Crystal record: Mg3Zn3GeS8 (C2/m)

This crystal was derived from Mg6GeO8 (Fm-3m) by replacing 50% of the Mg by Zn in an ordered pattern, then replacing O by S.

We optimised the atoms and lattice with plane-wave r2SCAN in our DFT code, keeping the symmetry. We then ran the hybrid HSE06 (our DFT code) and the hybrid B3LYP+SOC (our DFT code) on the result. For comparison we relaxed it with PBEsol (our DFT code).

Computing times, on virtual CPUs of a shared AMD EPYC server
Method | k-points | One run
r2SCAN (our DFT code) | 6×6×6 | 2.6 min on 1 CPU
r2SCAN (GPAW) | 6×6×6 | not given
PBEsol (our DFT code) | 6×6×6 | 1.9 min on 1 CPU
r2SCAN (our DFT code, second run) | 6×6×6 | 90 s on 1 CPU
HSE06 (our DFT code) | 3×3×3 | 45 s on 2 CPUs
B3LYP+SOC (our DFT code) | 3×3×3 | 2.4 min on 6 CPUs
One run is the wall time to compute the 15-atom cell from scratch, at fixed geometry with those k-points, plus any analysis of its bands, orbitals and charges, which differs between methods.

A machine-learned potential finds that this structure, once disturbed, distorts and gains at least 12 meV per atom. The formation energy's elemental references include the S8 molecule. B3LYP is a global hybrid with parameters that were fitted to molecules.

Property | Method and value
Band gap (eV) | r2SCAN gives 0.62, HSE06 gives 1.21, PBEsol gives 0.10, B3LYP+SOC gives 1.45
Formation energy (eV/atom) | r2SCAN gives −1.007, PBEsol gives −0.873
Volume per atom (Å³) | r2SCAN gives 17.86, PBEsol gives 17.54
Harmonic-mean electron mass (m_e) | r2SCAN gives 0.247
Highest TO phonon at Γ (cm⁻¹) | PBEsol gives 340

In r2SCAN the gap is nearly direct; the valence edge is mainly S p; the conduction edge is mainly Zn s.

At 0 K, PBEsol finds it unstable, with imaginary vibration at the zone centre (down to 112i cm⁻¹).

The crystal is monoclinic, C2/m (No. 12), with a = 10.212 Å, b = 10.236 Å, c = 7.204 Å, β = 134.6°. Its sites are S 4h (0, 0.2480, 1/2), 4i (0.2347, 0, 0.474), 4g (0, 0.2364, 0), 4i (0.7675, 0, 0.007); Zn 4e (1/4, 1/4, 0), 2c (0, 0, 1/2); Mg 2d (0, 1/2, 1/2), 4f (1/4, 1/4, 1/2); Ge 2a (0, 0, 0). Mg has 6 S at 2.55 to 2.60 Å; Zn has 6 S at 2.53 to 2.56 Å; Ge has 6 S at 2.41 to 2.43 Å.